Relaxed structures: Ag5In

In Ag5In, one In atom in 6 was replaced by Ga or Pb. All runs used one cell of 36 atoms, in which the atoms and the lattice relaxed.

Ag5In (P-62m), relaxed in HSE06:
{"group": "P-62m", "cell": {"a": 5.107, "c": 4.866}, "sites": [["Ag", "2c", "1/3", "2/3", 0], ["Ag", "3g", 0, 0.6653, 0.5], ["In", "1a", 0, 0, 0]]}

Ga substituting for In in Ag5In (P-62m), 1 in 6, relaxed in r2SCAN:
{"group": "P-6m2", "cell": {"a": 8.765, "c": 9.628}, "sites": [["Ag", "6l", 0.3296, 0.0007, 0], ["Ag", "6m", 0.0008, 0.3333, 0.5], ["Ag", "6n", 0.1095, 0.5548, 0.249], ["Ag", "6n", 0.1105, 0.2209, 0.2464], ["Ag", "6n", 0.443, 0.2215, 0.2504], ["Ga", "1a", 0, 0, 0], ["In", "1b", 0, 0, 0.5], ["In", "1c", "1/3", "2/3", 0], ["In", "1d", "1/3", "2/3", 0.5], ["In", "1e", "2/3", "1/3", 0], ["In", "1f", "2/3", "1/3", 0.5]]}

Ga substituting for In in Ag5In (P-62m), 1 in 6, relaxed in PBEsol:
{"group": "P-6m2", "cell": {"a": 8.677, "c": 9.49}, "sites": [["Ag", "6l", 0.3297, 0.0007, 0], ["Ag", "6m", 0.0008, 0.3334, 0.5], ["Ag", "6n", 0.1091, 0.5546, 0.249], ["Ag", "6n", 0.1107, 0.2213, 0.2466], ["Ag", "6n", 0.4426, 0.2213, 0.2504], ["Ga", "1a", 0, 0, 0], ["In", "1b", 0, 0, 0.5], ["In", "1c", "1/3", "2/3", 0], ["In", "1d", "1/3", "2/3", 0.5], ["In", "1e", "2/3", "1/3", 0], ["In", "1f", "2/3", "1/3", 0.5]]}

Ga substituting for In in Ag5In (P-62m), 1 in 6, relaxed in HSE06:
{"group": "P-6m2", "cell": {"a": 8.822, "c": 9.702}, "sites": [["Ag", "6l", 0.3297, 0.0007, 0], ["Ag", "6m", 0.0007, 0.3334, 0.5], ["Ag", "6n", 0.1101, 0.5551, 0.249], ["Ag", "6n", 0.1103, 0.2206, 0.2466], ["Ag", "6n", 0.4436, 0.2218, 0.2504], ["Ga", "1a", 0, 0, 0], ["In", "1b", 0, 0, 0.5], ["In", "1c", "1/3", "2/3", 0], ["In", "1d", "1/3", "2/3", 0.5], ["In", "1e", "2/3", "1/3", 0], ["In", "1f", "2/3", "1/3", 0.5]]}

Pb substituting for In in Ag5In (P-62m), 1 in 6, relaxed in r2SCAN:
{"group": "P-6m2", "cell": {"a": 8.829, "c": 9.671}, "sites": [["Ag", "6l", 0.0006, 0.3379, 0], ["Ag", "6m", 0.3347, 0.0012, 0.5], ["Ag", "6n", 0.1096, 0.5548, 0.2511], ["Ag", "6n", 0.1138, 0.2275, 0.2543], ["Ag", "6n", 0.4426, 0.2213, 0.2492], ["In", "1b", 0, 0, 0.5], ["In", "1c", "1/3", "2/3", 0], ["In", "1d", "1/3", "2/3", 0.5], ["In", "1e", "2/3", "1/3", 0], ["In", "1f", "2/3", "1/3", 0.5], ["Pb", "1a", 0, 0, 0]]}

Pb substituting for In in Ag5In (P-62m), 1 in 6, relaxed in PBEsol:
{"group": "P-6m2", "cell": {"a": 8.735, "c": 9.53}, "sites": [["Ag", "6l", 0.0005, 0.3375, 0], ["Ag", "6m", 0.3346, 0.001, 0.5], ["Ag", "6n", 0.1092, 0.5546, 0.251], ["Ag", "6n", 0.1138, 0.2277, 0.2538], ["Ag", "6n", 0.4422, 0.2211, 0.2493], ["In", "1b", 0, 0, 0.5], ["In", "1c", "1/3", "2/3", 0], ["In", "1d", "1/3", "2/3", 0.5], ["In", "1e", "2/3", "1/3", 0], ["In", "1f", "2/3", "1/3", 0.5], ["Pb", "1a", 0, 0, 0]]}

Pb substituting for In in Ag5In (P-62m), 1 in 6, relaxed in HSE06:
{"group": "P-6m2", "cell": {"a": 8.881, "c": 9.751}, "sites": [["Ag", "6l", 0.0005, 0.3376, 0], ["Ag", "6m", 0.3345, 0.001, 0.5], ["Ag", "6n", 0.1103, 0.5551, 0.2512], ["Ag", "6n", 0.1131, 0.2263, 0.2539], ["Ag", "6n", 0.4434, 0.2217, 0.2494], ["In", "1b", 0, 0, 0.5], ["In", "1c", "1/3", "2/3", 0], ["In", "1d", "1/3", "2/3", 0.5], ["In", "1e", "2/3", "1/3", 0], ["In", "1f", "2/3", "1/3", 0.5], ["Pb", "1a", 0, 0, 0]]}
